Relaxed structures from a DFT study of Ru on Ge's site in GeTe (R3m)

They can include metastable forms and reference structures, such as a clean host or a free molecule. Learned potentials proposed many of the starting structures, and made any amorphous part.

A periodic cell (Ge24RuTe25, charge -3, net moment 1 μB), relaxed in HSE06:
50
Lattice="0 0 -10.8076 10.4285 6.0209 -3.6025 0 -12.0418 -3.6025" pbc="T T T"
Ge 10.415 -1.319 -14.671
Ge 8.233 -4.92 -14.493
Ge 1.954 -8.497 -14.322
Te 8.313 -2.46 -12.969
Te 6.233 1.164 -12.973
Te 2.037 -6.067 -12.872
Te 6.253 -6.066 -12.928
Te 4.159 -2.485 -12.947
Te 8.313 4.742 -12.853
Te 0.028 -9.767 -12.804
Ge 8.275 -0.031 -10.978
Ge 6.396 3.64 -11.022
Ge 4.131 -7.338 -10.877
Ge 10.341 3.585 -10.887
Ge 2.07 -3.711 -10.826
Ge 6.348 -3.682 -10.841
Ge 4.136 -0.101 -10.755
Te 4.229 -4.886 -9.351
Te 8.331 2.37 -9.361
Te 2.106 -8.46 -9.336
Te 0.018 -4.877 -9.344
Te 8.314 -4.931 -9.255
Te 2.135 -1.285 -9.271
Te 6.386 -1.243 -9.316
Te 4.197 2.299 -9.244
Ru 10.426 -3.304 -8.451
Ge 2.107 -6.055 -7.365
Ge 4.024 -2.446 -7.399
Ge 0.005 -9.626 -7.27
Ge 8.425 -2.511 -7.281
Ge 2.1 1.129 -7.29
Ge 6.139 1.173 -7.304
Ge 8.367 4.731 -7.271
Ge 6.172 -6.137 -7.119
Ge 10.393 1.223 -7.141
Te 0.005 -6.943 -5.806
Te 2.097 -3.628 -5.808
Te 4.077 -7.323 -5.682
Te -0.001 -0.094 -5.749
Te 4.184 -0.058 -5.74
Te 8.377 -0.042 -5.713
Te 6.275 3.568 -5.739
Te 6.185 -3.754 -5.578
Ge 4.274 -4.815 -3.781
Ge 2.031 -1.288 -3.666
Ge 6.225 -1.334 -3.666
Ge 4.053 2.316 -3.664
Ge 8.281 2.324 -3.628
Te 0.038 -2.383 -2.068
Te 2.122 1.077 -2.079

A periodic cell (Ge24RuTe25, charge -3, net moment 1 μB), relaxed in DD-RSH-CAM:
50
Lattice="0 0 -10.8076 10.4285 6.0209 -3.6025 0 -12.0418 -3.6025" pbc="T T T"
Ge 10.417 -1.321 -14.664
Ge 8.238 -4.946 -14.511
Te 2.059 -6.055 -12.857
Te 6.259 -6.064 -12.893
Te 4.163 -2.483 -12.909
Te 8.328 -2.454 -12.925
Te 6.236 1.177 -12.945
Te 0.038 -9.754 -12.807
Te 8.34 4.761 -12.832
Ge 8.268 -0.046 -11.007
Ge 6.383 3.637 -11.038
Ge 4.131 -7.336 -10.908
Ge 2.053 -3.711 -10.878
Ge 6.339 -3.695 -10.857
Ge 10.326 3.576 -10.893
Ge 4.114 -0.109 -10.778
Te 2.111 -8.454 -9.303
Te 0.021 -4.865 -9.321
Te 4.23 -4.885 -9.321
Te 2.125 -1.272 -9.253
Te 6.388 -1.241 -9.293
Te 8.33 2.367 -9.325
Te 8.299 -4.951 -9.226
Te 4.196 2.311 -9.222
Ru 10.408 -3.324 -8.501
Ge 2.105 -6.065 -7.387
Ge 4.032 -2.464 -7.408
Ge 0.008 -9.615 -7.328
Ge 8.399 -2.51 -7.311
Ge 2.096 1.12 -7.317
Ge 6.143 1.165 -7.316
Ge 8.348 4.729 -7.311
Ge 6.186 -6.118 -7.182
Ge 10.384 1.233 -7.159
Te 0.007 -6.939 -5.788
Te 2.111 -3.633 -5.769
Te 4.101 -7.307 -5.664
Te 0.008 -0.089 -5.708
Te 4.189 -0.055 -5.702
Te 8.373 -0.036 -5.679
Te 6.277 3.578 -5.708
Te 6.218 -3.728 -5.571
Ge 4.246 -4.829 -3.795
Ge 2.031 -1.3 -3.684
Ge 6.214 -1.33 -3.681
Ge 4.053 2.31 -3.688
Ge 8.269 2.319 -3.659
Ge 1.965 -8.505 -3.575
Te 2.127 1.071 -2.05
Te 0.044 -2.387 -2.039
